Relaxed structures: Sn2GeSi7

One point defect at a time was put into Sn2GeSi7: Si vacancy (site 1 of 7); Ge-on-Sn antisite (next to 1 Ge and 3 Si). The perfect cell has 30 atoms. Its lattice was held, and the atoms relaxed.

Sn2GeSi7 (Cm), relaxed in r2SCAN (VASP):
{"group": "Cm", "cell": {"a": 6.962, "b": 4.019, "c": 16.628, "beta": 98.02}, "sites": [["Ge", "2a", 0.4052, 0.5, 0.7148], ["Si", "2a", 0.045, 0, 0.1353], ["Si", "2a", 0.1494, 0.5, 0.9482], ["Si", "2a", 0.1971, 0.5, 0.0915], ["Si", "2a", 0.254, 0, 0.7612], ["Si", "2a", 0.3014, 0, 0.9042], ["Si", "2a", 0.4509, 0, 0.3531], ["Si", "2a", 0.4981, 0, 0.4944], ["Sn", "2a", 0.0976, 0, 0.2932], ["Sn", "2a", 0.3513, 0.5, 0.5541]]}

Sn2GeSi7 (started in Cm), relaxed in PBEsol (VASP) (doubtful: it relaxed to a cell whose proportions differ from the given one's by over 8%):
{"group": "R3m", "cell": {"a": 4.009, "c": 49.293}, "sites": [["Ge", "3a", 0, 0, 0.9051], ["Si", "3a", 0, 0, 0.0448], ["Si", "3a", 0, 0, 0.2538], ["Si", "3a", 0, 0, 0.3015], ["Si", "3a", 0, 0, 0.4509], ["Si", "3a", 0, 0, 0.4981], ["Si", "3a", 0, 0, 0.6493], ["Si", "3a", 0, 0, 0.6971], ["Sn", "3a", 0, 0, 0.0974], ["Sn", "3a", 0, 0, 0.8516]]}

A neutral Ge-on-Sn antisite (next to 1 Ge and 3 Si) in Sn2GeSi7 (Cm), 30-atom cell, relaxed in r2SCAN (VASP):
30
Lattice="0 -6.9615 0 6.0289 -3.4808 0 2.0096 1.1603 16.4651" pbc="T T T"
Si 6.029 -8.116 0.869
Si 4.015 -4.644 0.859
Si 2.014 -1.163 0.869
Si 2 -5.807 1.608
Si 6.028 -5.789 1.608
Si 4.03 -2.327 1.608
Si 2 -5.807 3.975
Si 6.029 -5.788 3.974
Si 4.031 -2.327 3.974
Ge 4.02 -6.962 4.713
Ge 2.01 -3.48 4.713
Ge 6.03 -3.48 4.835
Sn 4.02 -6.962 7.352
Sn 2.009 -3.48 7.352
Ge 6.029 -3.481 7.363
Si 6.029 -8.241 8.262
Si 4.122 -4.582 8.261
Si 1.906 -1.1 8.262
Si 6.029 -8.143 10.605
Si 4.035 -4.632 10.605
Si 1.991 -1.149 10.605
Sn 2.019 -5.796 11.609
Sn 6.028 -5.813 11.604
Sn 4.009 -2.315 11.604
Si 2.015 -5.798 14.227
Si 6.029 -5.808 14.219
Si 4.013 -2.317 14.219
Si 6.026 -3.483 14.948
Si 4.022 -6.963 14.963
Si 2.009 -3.477 14.963

A neutral Ge-on-Sn antisite (next to 1 Ge and 3 Si) in Sn2GeSi7 (Cm), 30-atom cell, relaxed in PBEsol (VASP) (doubtful: it relaxed to a cell whose proportions differ from the given one's by over 8%):
30
Lattice="0 -6.9433 0 6.0131 -3.4716 0 2.0044 1.1572 16.4309" pbc="T T T"
Si 6.013 -8.094 0.871
Si 4.003 -4.632 0.86
Si 2.01 -1.16 0.871
Si 1.995 -5.792 1.598
Si 6.012 -5.773 1.598
Si 4.02 -2.322 1.598
Si 1.993 -5.793 3.963
Si 6.012 -5.771 3.962
Si 4.021 -2.323 3.962
Ge 4.009 -6.944 4.695
Ge 2.004 -3.471 4.695
Ge 6.013 -3.472 4.82
Sn 4.009 -6.944 7.329
Sn 2.003 -3.471 7.329
Ge 6.012 -3.472 7.337
Si 6.013 -8.22 8.244
Si 4.111 -4.57 8.243
Si 1.901 -1.097 8.244
Si 6.015 -8.122 10.584
Si 4.025 -4.619 10.583
Si 1.987 -1.145 10.584
Sn 2.015 -5.78 11.599
Sn 6.013 -5.798 11.592
Sn 3.999 -2.308 11.592
Si 2.011 -5.783 14.209
Si 6.013 -5.793 14.198
Si 4.003 -2.311 14.198
Si 4.012 -6.945 14.934
Si 2.004 -3.467 14.934
Si 6.009 -3.474 14.918
